Computed properties of TiTa2MoSi8 (Pmm2)

The starting structure is that of TiSi2 (Cmcm), with 1/2 of the Ti replaced by Ta and 1/4 of the Ti replaced by Mo in one ordered arrangement.

How was it computed?
PBE: plane-wave DFT (VASP), gave the structure
PET-MAD-S 1.6: machine-learned potential, relaxed for itself

Computing times, on virtual CPUs of a shared server
Method | k-points | One run
PBE (VASP) | 10×10×3 | not given
r2SCAN (Quantum ESPRESSO) | 10×10×3 | 8.8 min on 16 CPUs
PET-MAD-S 1.6 | n/a | under 1 s on 1 CPU
One run is the wall time to compute the 12-atom cell from scratch, at fixed geometry with those k-points, plus any analysis of its bands, orbitals and charges, which differs between methods.

A machine-learned potential finds that this structure, once disturbed, distorts and gains at least 9 meV per atom. The density of states is a broadened average over interpolated bands, and can be 20% or more from the value at the Fermi level itself.

What does the calculation predict?
Property | PBE | PET-MAD-S 1.6
Formation energy (eV/atom) | −0.301 | −0.334
Volume per atom (Å³) | 14.73 | 14.24
Bulk modulus (GPa) | n/a | 151
Density of states within 0.4 eV of E_F (states/eV per atom) | 0.45 | n/a

It has no band gap in PBE, and the states at the Fermi level are mainly Mo d and Ta d.

What is known of its stability?
At 0 K, PET-MAD-S 1.6 finds it unstable, with imaginary vibration in a supercell of 48 atoms (down to 138i cm⁻¹).

Where are the atoms?
The crystal is orthorhombic, Pmm2 (No. 25), with a = 3.539 Å, b = 3.569 Å, c = 13.991 Å. Its sites are Si 1c (1/2, 0, 0.0642), 1d (1/2, 1/2, 0.9464), 1c (1/2, 0, 0.7471), 1d (1/2, 1/2, 0.2547), 1a (0, 0, 0.5497), 1b (0, 1/2, 0.4332), 1a (0, 0, 0.2532), 1b (0, 1/2, 0.7480); Ti 1c (1/2, 0, 0.3926); Mo 1b (0, 1/2, 0.1172); Ta 1d (1/2, 1/2, 0.6045), 1a (0, 0, 0.8892).